Relaxed structures: Sc5Al3N8

The amount of Si in Sc5Al3N8 was varied, by putting it in place of one Al atom (site 2 of 2) in cells of 64 and 32 atoms. In each cell the atoms and the lattice relaxed.

Sc5Al3N8 (P4mm), relaxed in optB88-vdW (Quantum ESPRESSO):
{"group": "P4mm", "cell": {"a": 4.405, "c": 8.621}, "sites": [["Al", "1b", 0.5, 0.5, 0.7435], ["Al", "2c", 0, 0.5, 0.5043], ["N", "1a", 0, 0, 0.5], ["N", "1a", 0, 0, 0.9987], ["N", "1b", 0.5, 0.5, 0.5138], ["N", "1b", 0.5, 0.5, 0.9871], ["N", "2c", 0, 0.5, 0.263], ["N", "2c", 0, 0.5, 0.7368], ["Sc", "1a", 0, 0, 0.2567], ["Sc", "1a", 0, 0, 0.7404], ["Sc", "1b", 0.5, 0.5, 0.2632], ["Sc", "2c", 0, 0.5, 0.9942]]}

Sc5Al3N8 (P4mm), relaxed in r2SCAN+rVV10 (our DFT code):
{"group": "P4mm", "cell": {"a": 4.384, "c": 8.581}, "sites": [["Al", "1b", 0.5, 0.5, 0.7428], ["Al", "2c", 0, 0.5, 0.5045], ["N", "1a", 0, 0, 0.5001], ["N", "1a", 0, 0, 0.9989], ["N", "1b", 0.5, 0.5, 0.5139], ["N", "1b", 0.5, 0.5, 0.986], ["N", "2c", 0, 0.5, 0.2638], ["N", "2c", 0, 0.5, 0.7362], ["Sc", "1a", 0, 0, 0.2573], ["Sc", "1a", 0, 0, 0.7402], ["Sc", "1b", 0.5, 0.5, 0.2638], ["Sc", "2c", 0, 0.5, 0.9939]]}

Si substituting for Al (site 2 of 2) in Sc5Al3N8 (P4mm), 8.33% Si, relaxed in r2SCAN (our DFT code):
64
Lattice="0.0141 8.8644 -0.0015 8.8644 0.0141 -0.0015 4.4267 -4.4236 -8.5109" pbc="T T T"
Sc 6.646 -4.4 -8.498
Sc 11.076 -4.403 -8.497
Sc 4.428 -2.209 -8.468
Sc 8.873 -2.2 -8.497
N 4.436 0.011 -8.506
Sc 11.081 0.017 -8.469
Sc 8.89 2.235 -8.499
N 6.646 -2.229 -8.385
N 11.075 -2.201 -8.432
Sc 6.652 0.009 -8.431
Sc 4.434 2.226 -8.431
N 11.061 2.234 -8.387
N 6.659 2.233 -8.123
N 4.337 -2.235 -6.278
N 8.799 -2.218 -6.278
Al 6.738 -2.094 -6.335
Al 11.157 -2.119 -6.343
N 6.643 -0.174 -6.261
N 11.055 -0.074 -6.28
Sc 4.457 0.031 -6.304
Sc 8.876 0.008 -6.318
N 4.251 2.218 -6.261
Al 11.196 2.327 -6.337
Si 6.927 2.501 -6.307
N 11.072 4.387 -6.279
Sc 4.433 4.45 -6.318
Sc 8.941 4.515 -6.328
N 8.706 2.246 -6.23
N 6.671 4.281 -6.23
N 6.547 2.121 -4.545
N 10.976 2.166 -4.398
N 6.592 6.55 -4.398
N 11.019 6.593 -4.389
Al 4.488 -2.156 -4.315
Al 8.938 -2.146 -4.299
N 4.322 -0.103 -4.274
N 8.813 -0.086 -4.274
Al 2.269 0.062 -4.315
Al 6.746 0.066 -4.336
Al 4.492 2.32 -4.336
Al 9.007 2.338 -4.282
N 4.339 4.387 -4.274
N 8.836 4.41 -4.268
Al 2.279 4.513 -4.299
Al 6.763 4.582 -4.282
N 6.643 0.016 -2.306
N 4.441 2.217 -2.306
Sc 6.659 2.233 -2.278
N 8.86 2.228 -2.29
N 6.654 4.435 -2.29
Sc 2.226 6.651 -2.301
N 2.206 -0.006 -2.244
Sc 4.435 0.009 -2.221
Sc 8.867 0.012 -2.202
Sc 2.225 2.226 -2.244
N 2.217 4.443 -2.242
Sc 4.437 4.442 -2.202
Sc 8.882 4.457 -2.176
N 4.434 6.645 -2.246
Sc 6.666 6.664 -2.246
N 8.883 6.655 -2.243
N 4.432 0.006 -0.012
N 4.435 4.44 -0.005
N 8.879 8.873 -0.007

Si substituting for Al (site 2 of 2) in Sc5Al3N8 (P4mm), 8.33% Si, relaxed in PBEsol (our DFT code):
64
Lattice="0.0029 8.7612 -0.0029 8.7612 0.0029 -0.0029 4.382 -4.3763 -8.5262" pbc="T T T"
Sc 6.575 -4.359 -8.513
Sc 4.381 -2.187 -8.495
Sc 8.77 -2.184 -8.508
N 10.954 -2.184 -8.454
N 4.389 0.01 -8.526
Sc 6.576 0.006 -8.47
Sc 10.954 0.004 -8.497
Sc 4.385 2.196 -8.47
Sc 8.782 2.199 -8.516
Sc 10.957 4.393 -8.511
N 6.574 -2.199 -8.415
N 10.942 2.197 -8.418
N 6.581 2.202 -8.203
Al 10.979 -2.159 -6.366
Al 6.587 -2.086 -6.361
Al 11.055 2.21 -6.364
N 4.363 -2.196 -6.298
N 8.745 -2.19 -6.298
N 6.575 -0.109 -6.285
Sc 4.398 0.018 -6.334
Sc 8.763 -0.004 -6.337
N 10.944 -0.013 -6.301
N 4.27 2.196 -6.285
N 8.608 2.206 -6.269
Si 6.782 2.403 -6.342
N 6.586 4.228 -6.269
Sc 4.375 4.383 -6.337
Sc 8.807 4.428 -6.34
N 10.951 4.369 -6.3
N 6.52 2.14 -4.512
N 6.563 -2.25 -4.398
N 10.946 -2.192 -4.392
N 10.891 2.186 -4.401
Al 4.383 -2.187 -4.314
Al 8.769 -2.189 -4.307
N 4.362 -0.018 -4.279
Al 6.579 0.019 -4.326
N 8.769 -0.008 -4.279
Al 10.953 0.007 -4.317
Al 4.399 2.2 -4.326
Al 8.839 2.196 -4.294
N 4.372 4.39 -4.279
N 8.778 4.398 -4.278
Al 10.952 4.393 -4.31
Al 6.576 4.459 -4.294
N 6.572 0.005 -2.283
N 4.384 2.192 -2.283
Sc 6.576 2.196 -2.266
N 8.757 2.194 -2.273
N 6.574 4.377 -2.273
Sc 2.192 6.571 -2.291
N 2.19 -0.006 -2.238
Sc 4.382 0.002 -2.205
Sc 8.761 0 -2.198
Sc 2.195 2.195 -2.239
N 2.193 4.389 -2.24
Sc 4.379 4.381 -2.198
Sc 8.766 4.387 -2.191
N 4.377 6.572 -2.241
Sc 6.578 6.576 -2.242
N 8.771 6.575 -2.243
N 0.004 0 -0.002
N 4.384 0.004 -0.006
N 4.382 4.386 -0.005

Si substituting for Al (site 2 of 2) in Sc5Al3N8 (P4mm), 8.33% Si, relaxed in r2SCAN+rVV10 (our DFT code):
64
Lattice="0.0098 8.8249 -0.0019 8.8249 0.0098 -0.0019 4.4094 -4.4057 -8.5164" pbc="T T T"
Sc 6.619 -4.384 -8.504
Sc 11.029 -4.39 -8.502
Sc 4.409 -2.201 -8.477
Sc 8.834 -2.194 -8.502
N 4.418 0.01 -8.515
Sc 11.032 0.011 -8.479
Sc 8.849 2.221 -8.506
N 6.618 -2.22 -8.395
N 11.028 -2.195 -8.44
Sc 6.622 0.006 -8.442
Sc 4.414 2.214 -8.442
N 11.013 2.22 -8.397
N 6.629 2.221 -8.14
N 4.341 -2.221 -6.285
N 8.777 -2.208 -6.284
Al 6.684 -2.094 -6.342
Al 11.093 -2.13 -6.35
N 6.617 -0.165 -6.269
N 11.012 -0.057 -6.286
Sc 4.435 0.027 -6.315
Sc 8.831 0.002 -6.325
N 4.243 2.209 -6.269
Al 11.139 2.286 -6.344
Si 6.886 2.478 -6.316
Sc 4.41 4.423 -6.325
N 11.025 4.379 -6.286
Sc 8.895 4.487 -6.332
N 8.673 2.232 -6.242
N 6.64 4.265 -6.242
N 6.531 2.123 -4.54
N 10.977 -2.246 -4.387
N 10.939 2.169 -4.397
N 6.578 6.531 -4.397
Al 4.451 -2.165 -4.315
Al 8.881 -2.154 -4.302
N 4.332 -0.076 -4.277
N 8.792 -0.064 -4.276
Al 2.243 0.043 -4.315
Al 6.687 0.049 -4.335
Al 4.457 2.279 -4.335
Al 8.951 2.293 -4.285
N 4.344 4.384 -4.276
N 8.807 4.399 -4.271
Al 2.254 4.473 -4.302
Al 6.701 4.543 -4.285
N 6.615 0.012 -2.3
N 4.42 2.207 -2.3
Sc 6.627 2.219 -2.275
N 8.82 2.214 -2.286
N 6.622 4.412 -2.286
Sc 2.213 6.62 -2.296
N 2.199 -0.007 -2.243
Sc 4.414 0.006 -2.217
Sc 8.826 0.007 -2.201
Sc 2.214 2.214 -2.241
N 2.207 4.423 -2.241
Sc 4.415 4.418 -2.201
Sc 8.838 4.43 -2.182
N 4.411 6.616 -2.245
Sc 6.632 6.631 -2.243
N 8.841 6.624 -2.243
N 4.413 0.005 -0.011
N 4.414 4.419 -0.006
N 0.012 8.821 -0.006

Si substituting for Al (site 2 of 2) in Sc5Al3N8 (P4mm), 8.33% Si, relaxed in HSE06 (our DFT code):
64
Lattice="0.0098 8.8233 -0.0019 8.8233 0.0098 -0.0019 4.4086 -4.4048 -8.5043" pbc="T T T"
Sc 6.617 -4.383 -8.489
Sc 11.027 -4.389 -8.488
Sc 4.408 -2.201 -8.464
Sc 8.832 -2.194 -8.488
N 4.417 0.009 -8.496
N 8.822 0.013 -8.503
Sc 11.03 0.011 -8.466
Sc 8.848 2.22 -8.491
N 4.42 4.415 -8.503
N 6.617 -2.218 -8.391
N 11.026 -2.195 -8.437
Sc 6.621 0.006 -8.429
Sc 4.414 2.214 -8.429
N 11.012 2.219 -8.393
N 6.627 2.22 -8.129
N 4.343 -2.221 -6.277
N 8.776 -2.208 -6.277
Al 6.683 -2.087 -6.331
Al 11.091 -2.13 -6.339
N 6.616 -0.159 -6.261
N 11.01 -0.055 -6.279
Sc 4.431 0.024 -6.303
Sc 8.829 0 -6.312
N 4.248 2.209 -6.261
Al 11.144 2.286 -6.333
Si 6.88 2.473 -6.306
Sc 4.408 4.422 -6.312
N 11.023 4.379 -6.279
Sc 8.89 4.483 -6.319
N 8.666 2.231 -6.234
N 6.638 4.259 -6.234
N 6.529 2.122 -4.535
N 10.975 -2.246 -4.383
N 10.936 2.17 -4.392
N 6.577 6.529 -4.392
Al 4.451 -2.163 -4.31
Al 8.879 -2.154 -4.297
N 4.33 -0.077 -4.27
N 8.792 -0.065 -4.269
Al 2.244 0.044 -4.31
Al 6.687 0.051 -4.329
Al 4.459 2.28 -4.329
Al 8.95 2.293 -4.281
N 4.342 4.385 -4.269
N 8.806 4.399 -4.265
Al 2.254 4.472 -4.297
Al 6.7 4.542 -4.281
N 6.614 0.012 -2.297
N 4.419 2.207 -2.297
Sc 6.626 2.218 -2.275
N 8.818 2.214 -2.283
N 6.621 4.411 -2.283
Sc 2.213 6.619 -2.302
N 2.199 -0.008 -2.237
Sc 4.413 0.006 -2.217
Sc 8.825 0.007 -2.201
Sc 2.213 2.213 -2.242
N 2.206 4.423 -2.236
Sc 4.414 4.418 -2.201
Sc 8.837 4.43 -2.182
N 4.409 6.615 -2.239
Sc 6.63 6.629 -2.244
N 8.84 6.623 -2.238
N 4.412 0.005 -0.003

Si substituting for Al (site 2 of 2) in Sc5Al3N8 (P4mm), 16.7% Si, relaxed in r2SCAN (our DFT code) (doubtful):
32
Lattice="4.4838 4.4838 -0.0008 -4.457 4.457 0 0.0125 4.4695 8.4323" pbc="T T T"
N 0 4.475 0.024
Sc 2.232 4.5 0.038
N 4.47 4.489 0.024
Sc 0.025 6.708 0.038
Sc -0.009 2.236 0.069
Sc -2.24 4.467 0.069
N 2.218 6.694 0.14
N -2.23 6.703 0.355
Sc -0.011 4.465 2.187
Al 2.388 6.863 2.181
Si -1.954 6.979 2.189
Sc 0.086 9.019 2.194
N -0.194 2.216 2.252
N -2.259 4.282 2.252
N 2.225 4.281 2.269
N -0.195 6.701 2.269
N -2.355 6.578 3.953
N 2.089 6.565 4.079
Al 0.103 2.353 4.169
N -0.112 4.364 4.216
Al -2.122 4.579 4.169
Al 2.35 4.611 4.203
Al 0.135 6.825 4.203
N -0.097 8.836 4.22
Sc -2.223 6.71 6.231
N -0.001 6.7 6.205
Sc 2.244 6.719 6.193
N -2.233 8.932 6.205
N 2.236 8.948 6.184
N 0.015 11.169 6.184
Sc 0.001 4.477 6.276
Sc 0.012 8.945 6.278

Si substituting for Al (site 2 of 2) in Sc5Al3N8 (P4mm), 16.7% Si, relaxed in PBEsol (our DFT code):
32
Lattice="4.403 4.403 -0.0045 -4.3971 4.3971 0 -0.0015 4.3956 8.4712" pbc="T T T"
N -0.007 4.408 0.024
Sc 2.187 4.422 0.029
N 4.394 4.413 0.021
Sc 0.006 6.602 0.029
Sc -0.012 2.203 0.059
Sc -2.213 4.404 0.059
N 2.176 6.592 0.124
N -2.205 6.607 0.312
N -0.144 2.197 2.25
N -2.219 4.272 2.25
Sc -0.026 4.389 2.191
Al 2.305 6.721 2.168
Si -1.989 6.824 2.179
Sc 0.042 8.854 2.189
N 2.19 4.233 2.258
N -0.183 6.606 2.258
N -2.274 6.539 4.007
N 2.102 6.517 4.106
Al -2.209 4.443 4.203
N -0.022 4.393 4.239
Al 2.189 4.469 4.224
Al -4.37 6.603 4.203
Al 0.054 6.604 4.224
N -0.018 8.794 4.239
N -0.017 6.6 6.248
Sc 2.189 6.604 6.238
N -2.212 8.795 6.248
N 2.188 8.798 6.231
N -0.015 11.001 6.231
Sc -0.017 4.399 6.314
Sc -2.209 6.604 6.261
Sc -0.017 8.796 6.311

Si substituting for Al (site 2 of 2) in Sc5Al3N8 (P4mm), 16.7% Si, relaxed in optB88-vdW (Quantum ESPRESSO):
32
Lattice="4.4819 4.4819 -0.002 -4.4618 4.4618 0 0.0079 4.4698 8.477" pbc="T T T"
N -0.004 4.477 0.024
Sc 2.23 4.5 0.031
N 4.469 4.488 0.023
Sc 0.02 6.71 0.031
Sc -0.009 2.238 0.062
Sc -2.243 4.472 0.062
N 2.216 6.696 0.129
N -2.234 6.708 0.327
Sc -0.013 4.467 2.194
Al 2.375 6.855 2.182
Si -1.978 6.965 2.19
Sc 0.075 9.018 2.2
N -0.182 2.219 2.256
N -2.262 4.299 2.256
N 2.221 4.285 2.272
N -0.195 6.702 2.272
N -2.35 6.592 3.989
N 2.098 6.578 4.104
Al 0.09 2.337 4.198
N -0.099 4.382 4.241
Al -2.143 4.57 4.198
Al 2.329 4.599 4.228
Al 0.118 6.809 4.228
N -0.088 8.855 4.244
N -0.007 6.702 6.248
Sc 2.239 6.719 6.238
N -2.24 8.935 6.248
N 2.231 8.948 6.228
N 0.005 11.173 6.228
Sc -0.003 4.477 6.316
Sc -2.23 6.712 6.274
Sc 0.004 8.946 6.316

Si substituting for Al (site 2 of 2) in Sc5Al3N8 (P4mm), 16.7% Si, relaxed in r2SCAN+rVV10 (our DFT code):
32
Lattice="4.4586 4.4586 -0.0016 -4.4377 4.4377 0 0.0087 4.4465 8.4402" pbc="T T T"
N -0.003 4.454 0.023
Sc 2.218 4.476 0.035
N 4.446 4.465 0.022
Sc 0.02 6.674 0.035
Sc -0.01 2.225 0.066
Sc -2.231 4.446 0.066
N 2.205 6.661 0.137
N -2.222 6.672 0.346
Sc -0.016 4.44 2.187
Al 2.362 6.818 2.178
Si -1.957 6.937 2.186
Sc 0.076 8.97 2.192
N -0.185 2.209 2.251
N -2.247 4.271 2.251
N 2.214 4.267 2.265
N -0.19 6.671 2.265
N -2.334 6.56 3.964
N 2.09 6.546 4.087
Al 0.083 2.319 4.176
N -0.092 4.364 4.221
Al -2.137 4.54 4.176
Al 2.312 4.573 4.208
Al 0.116 6.768 4.208
N -0.083 8.811 4.224
Sc -2.218 6.676 6.236
N -0.005 6.668 6.215
Sc 2.227 6.683 6.207
N -2.226 8.889 6.215
N 2.221 8.901 6.194
N 0.007 11.115 6.194
Sc -0.004 4.453 6.284
Sc 0.004 8.898 6.285

Si substituting for Al (site 2 of 2) in Sc5Al3N8 (P4mm), 16.7% Si, relaxed in HSE06 (our DFT code):
32
Lattice="4.4659 4.4659 -0.0009 -4.4439 4.4439 0 0.01 4.4539 8.413" pbc="T T T"
N -0.005 4.458 0.023
Sc 2.223 4.482 0.036
N 4.449 4.468 0.022
Sc 0.019 6.686 0.036
Sc -0.012 2.23 0.066
Sc -2.233 4.451 0.066
N 2.208 6.67 0.139
N -2.226 6.68 0.352
N -0.181 2.21 2.243
N -2.252 4.281 2.243
Sc -0.013 4.449 2.183
Al 2.376 6.838 2.173
Si -1.961 6.945 2.18
Sc 0.076 8.983 2.189
N 2.215 4.267 2.259
N -0.196 6.677 2.259
N -2.339 6.567 3.952
N 2.088 6.551 4.071
Al 0.093 2.337 4.162
N -0.107 4.356 4.207
Al -2.125 4.556 4.162
Al 2.331 4.585 4.193
Al 0.123 6.793 4.193
N -0.095 8.812 4.211
Sc -2.22 6.686 6.213
N -0.001 6.676 6.196
Sc 2.231 6.694 6.176
N -2.23 8.905 6.196
N 2.224 8.918 6.176
N 0.012 11.13 6.176
Sc 0 4.462 6.263
Sc 0.008 8.914 6.265
